Relaxed structures: WMo

In WMo, every W atom was replaced by Ag or Ta. Each began in the structure of WMo, and the atoms and the lattice relaxed within its symmetry.

WMo (P4/nmm), relaxed in PBEsol (VASP):
{"group": "P4/nmm", "origin": 2, "cell": {"a": 3.143, "c": 6.288}, "sites": [["Mo", "2c", 0.25, 0.25, 0.6245], ["W", "2c", 0.25, 0.25, 0.126]]}

WMo (P4/nmm), relaxed in LDA (GPAW):
{"group": "P4/nmm", "origin": 2, "cell": {"a": 3.118, "c": 6.239}, "sites": [["Mo", "2c", 0.25, 0.25, 0.6248], ["W", "2c", 0.25, 0.25, 0.1259]]}

WMo (P4/nmm), relaxed in MS2 (VASP):
{"group": "P4/nmm", "origin": 2, "cell": {"a": 3.141, "c": 6.286}, "sites": [["Mo", "2c", 0.25, 0.25, 0.6253], ["W", "2c", 0.25, 0.25, 0.1248]]}

AgMo (P4/nmm), unstable to distortion according to a learned potential, relaxed in LDA (GPAW):
{"group": "P4/nmm", "origin": 2, "cell": {"a": 3.23, "c": 6.018}, "sites": [["Ag", "2c", 0.25, 0.25, 0.119], ["Mo", "2c", 0.25, 0.25, 0.6018]]}

AgMo (P4/nmm), unstable to distortion according to a learned potential, relaxed in MS2 (VASP):
{"group": "P4/nmm", "origin": 2, "cell": {"a": 3.266, "c": 6.121}, "sites": [["Ag", "2c", 0.25, 0.25, 0.12], ["Mo", "2c", 0.25, 0.25, 0.603]]}

TaMo (P4/nmm), relaxed in PBEsol (VASP):
{"group": "P4/nmm", "origin": 2, "cell": {"a": 3.184, "c": 6.461}, "sites": [["Mo", "2c", 0.25, 0.25, 0.6185], ["Ta", "2c", 0.25, 0.25, 0.1319]]}

TaMo (P4/nmm), relaxed in LDA (GPAW):
{"group": "P4/nmm", "origin": 2, "cell": {"a": 3.161, "c": 6.395}, "sites": [["Mo", "2c", 0.25, 0.25, 0.619], ["Ta", "2c", 0.25, 0.25, 0.1316]]}

TaMo (P4/nmm), relaxed in MS2 (VASP):
{"group": "P4/nmm", "origin": 2, "cell": {"a": 3.189, "c": 6.477}, "sites": [["Mo", "2c", 0.25, 0.25, 0.6186], ["Ta", "2c", 0.25, 0.25, 0.1315]]}

AgMo (P4/nmm), held on the lattice of WMo, relaxed in PBEsol (VASP):
{"group": "P4/nmm", "origin": 2, "cell": {"a": 3.143, "c": 6.288}, "sites": [["Ag", "2c", 0.25, 0.25, 0.122], ["Mo", "2c", 0.25, 0.25, 0.6007]]}

AgMo (P4/nmm), held on the lattice of WMo, relaxed in LDA (GPAW):
{"group": "P4/nmm", "origin": 2, "cell": {"a": 3.118, "c": 6.239}, "sites": [["Ag", "2c", 0.25, 0.25, 0.1216], ["Mo", "2c", 0.25, 0.25, 0.6012]]}

AgMo (P4/nmm), held on the lattice of WMo, relaxed in MS2 (VASP):
{"group": "P4/nmm", "origin": 2, "cell": {"a": 3.141, "c": 6.286}, "sites": [["Ag", "2c", 0.25, 0.25, 0.122], ["Mo", "2c", 0.25, 0.25, 0.6034]]}
